Relaxed structures: Nb3Ni

In Nb3Ni, one Ni atom in 8 was replaced by Fe or Co. All runs used one cell of 32 atoms, in which the atoms and the lattice relaxed.

Nb3Ni (Pm-3n), relaxed in HISS:
{"group": "Pm-3n", "cell": {"a": 5.047}, "sites": [["Nb", "6c", 0, 0.5, 0.25], ["Ni", "2a", 0, 0, 0]]}

Fe substituting for Ni in Nb3Ni (Pm-3n), 1 in 8, relaxed in r2SCAN:
{"group": "Im-3", "cell": {"a": 10.137}, "sites": [["Fe", "2a", 0, 0, 0], ["Nb", "24g", 0, 0.2485, 0.1247], ["Nb", "24g", 0, 0.2504, 0.3752], ["Ni", "6b", 0, 0, 0.5], ["Ni", "8c", 0.25, 0.25, 0.25]]}

Fe substituting for Ni in Nb3Ni (Pm-3n), 1 in 8, relaxed in PBEsol:
{"group": "Im-3", "cell": {"a": 10.06}, "sites": [["Fe", "2a", 0, 0, 0], ["Nb", "24g", 0, 0.2487, 0.1246], ["Nb", "24g", 0, 0.2504, 0.3752], ["Ni", "6b", 0, 0, 0.5], ["Ni", "8c", 0.25, 0.25, 0.25]]}

Fe substituting for Ni in Nb3Ni (Pm-3n), 1 in 8, relaxed in r2SCAN+rVV10:
{"group": "Im-3", "cell": {"a": 10.109}, "sites": [["Fe", "2a", 0, 0, 0], ["Nb", "24g", 0, 0.2486, 0.1247], ["Nb", "24g", 0, 0.2504, 0.3752], ["Ni", "6b", 0, 0, 0.5], ["Ni", "8c", 0.25, 0.25, 0.25]]}

Fe substituting for Ni in Nb3Ni (Pm-3n), 1 in 8, relaxed in HSE06:
{"group": "Im-3", "cell": {"a": 10.101}, "sites": [["Fe", "2a", 0, 0, 0], ["Nb", "24g", 0, 0.2478, 0.125], ["Nb", "24g", 0, 0.2507, 0.3752], ["Ni", "6b", 0, 0, 0.5], ["Ni", "8c", 0.25, 0.25, 0.25]]}

Co substituting for Ni in Nb3Ni (Pm-3n), 1 in 8, relaxed in r2SCAN:
{"group": "Im-3", "cell": {"a": 10.136}, "sites": [["Co", "2a", 0, 0, 0], ["Nb", "24g", 0, 0.2492, 0.1247], ["Nb", "24g", 0, 0.2499, 0.375], ["Ni", "6b", 0, 0, 0.5], ["Ni", "8c", 0.25, 0.25, 0.25]]}

Co substituting for Ni in Nb3Ni (Pm-3n), 1 in 8, relaxed in PBEsol:
{"group": "Im-3", "cell": {"a": 10.06}, "sites": [["Co", "2a", 0, 0, 0], ["Nb", "24g", 0, 0.2492, 0.1247], ["Nb", "24g", 0, 0.2499, 0.3751], ["Ni", "6b", 0, 0, 0.5], ["Ni", "8c", 0.25, 0.25, 0.25]]}

Co substituting for Ni in Nb3Ni (Pm-3n), 1 in 8, relaxed in r2SCAN+rVV10:
{"group": "Im-3", "cell": {"a": 10.109}, "sites": [["Co", "2a", 0, 0, 0], ["Nb", "24g", 0, 0.2492, 0.1247], ["Nb", "24g", 0, 0.2499, 0.375], ["Ni", "6b", 0, 0, 0.5], ["Ni", "8c", 0.25, 0.25, 0.25]]}

Co substituting for Ni in Nb3Ni (Pm-3n), 1 in 8, relaxed in HISS:
{"group": "Im-3", "cell": {"a": 10.088}, "sites": [["Co", "2a", 0, 0, 0], ["Nb", "24g", 0, 0.2486, 0.1249], ["Nb", "24g", 0, 0.25, 0.375], ["Ni", "6b", 0, 0, 0.5], ["Ni", "8c", 0.25, 0.25, 0.25]]}

Co substituting for Ni in Nb3Ni (Pm-3n), 1 in 8, relaxed in HSE06:
{"group": "Im-3", "cell": {"a": 10.102}, "sites": [["Co", "2a", 0, 0, 0], ["Nb", "24g", 0, 0.2488, 0.1248], ["Nb", "24g", 0, 0.25, 0.375], ["Ni", "6b", 0, 0, 0.5], ["Ni", "8c", 0.25, 0.25, 0.25]]}
